Nb2Ni2GeSi (P4mm)

The starting structure is a calculated one from the Open Quantum Materials Database.

Our DFT code relaxed the cell in r2SCAN, with our DFT code's soft PAW datasets, plane waves to 500 eV, Gaussian smearing of 0.1 eV. A copy was also relaxed with PBEsol (our DFT code).

Computing times, on virtual CPUs of a shared AMD EPYC server
Method | k-points | One run
r2SCAN (our DFT code) | 11×11×6 | 68 s on 1 CPU
PBEsol (our DFT code) | 11×11×6 | 42 s on 1 CPU
r2SCAN+rVV10 (our DFT code) | 11×11×6 | 61 s on 1 CPU
r2SCAN-L (VASP) | 11×11×6 | not given
HSE06 (our DFT code) | 9×9×5 | 68 s on 4 CPUs
RPA@r2SCAN (VASP) | n/a | not given
PBEsol+DMFT (w2dynamics) | 14×14×8 | not given
One run is the wall time to compute the 6-atom cell from scratch, at fixed geometry with those k-points, plus any analysis of its bands, orbitals and charges, which differs between methods. The RPA's time for a cell covers about twenty starts of its program, on the primitive cell and several k-meshes, which count as one run. DMFT's k-points and times are for primitive cells, which can have fewer atoms, and one run covers its bands and all the iterations of its loop.

The properties listed below are for a state with no moment on Ni. The plasma energy is the unscreened one, from the bands' slopes on the Fermi surface, which was sampled on a fine grid of its own, and not on the k-mesh. It is not the plasmon's energy, which is shifted by transitions between bands. Among metals that have been measured, Drude fits to optical data mostly come within 10% of such values for simple and noble metals. They are up to about 40% lower for transition metals and their compounds, and lower still for strongly correlated ones. The mean over directions is a root mean square, and can be far from the value in any one direction: here the values in the basal plane and along c differ by a factor of up to 1.6. The resistivity is only the part that phonons cause in a perfect, ordered crystal, by the Boltzmann equation with harmonic phonons and no thermal expansion. In tests, half of 74 compounds measured 1.1 to 2 times r2SCAN's value, or 1.2 to 2.1 times PBEsol's, in part from their defects. A quarter measured more, carbides often several times as much, and a few about a third less than was computed. The mean over directions is the inverse of the mean conductivity, and is near a polycrystal's value.

data_Nb2Ni2GeSi
_symmetry_space_group_name_H-M 'P4mm'
_symmetry_Int_Tables_number 99
_cell_length_a 3.584
_cell_length_b 3.584
_cell_length_c 6.476
_cell_angle_alpha 90
_cell_angle_beta 90
_cell_angle_gamma 90
loop_
_atom_site_label
_atom_site_fract_x
_atom_site_fract_y
_atom_site_fract_z
Si1 0.5 0.5 0.8738
Ni1 0 0.5 0.6532
Ge1 0 0 0.4133
Nb1 0 0 0.9995
Nb2 0.5 0.5 0.2805

At 0 K, r2SCAN finds no imaginary vibration in a supercell of 192 atoms. The RPA's numerical error is about 5 meV per atom in a crystal with a clear gap and 15 in one without, or at times three times that, so it doesn't resolve smaller differences. Its formation energies count from magnetic elements whose own energies can be 0.1 to 0.2 eV per atom off. In RPA@r2SCAN (VASP), at the r2SCAN geometry, this crystal's formation energy from the elements is −0.563 eV/atom.

Method | Formation energy (eV/atom) | Volume per atom (Å³) | Resistivity from phonons at 300 K (mean over directions), in μΩ cm | Drude plasma energy (mean over directions), in eV
r2SCAN | −0.605 | 13.87 | 29.2 | 3.90
PBEsol | −0.642 | 13.68 | 27.7 | 3.81

It has no band gap in r2SCAN, and the states at the Fermi level are mainly Ni d and Nb d. It has none in HSE06 either. Dynamical mean-field theory (PBEsol+DMFT in w2dynamics; U = 3 eV and J = 0.48 eV on Nb d; U = 8.5 eV and J = 0.93 eV on Ni d) describes the paramagnet at 600 K. Such results depend on U and J. The paramagnet is a Fermi liquid. It has a mass enhancement of 1.3 and no large unscreened d moment.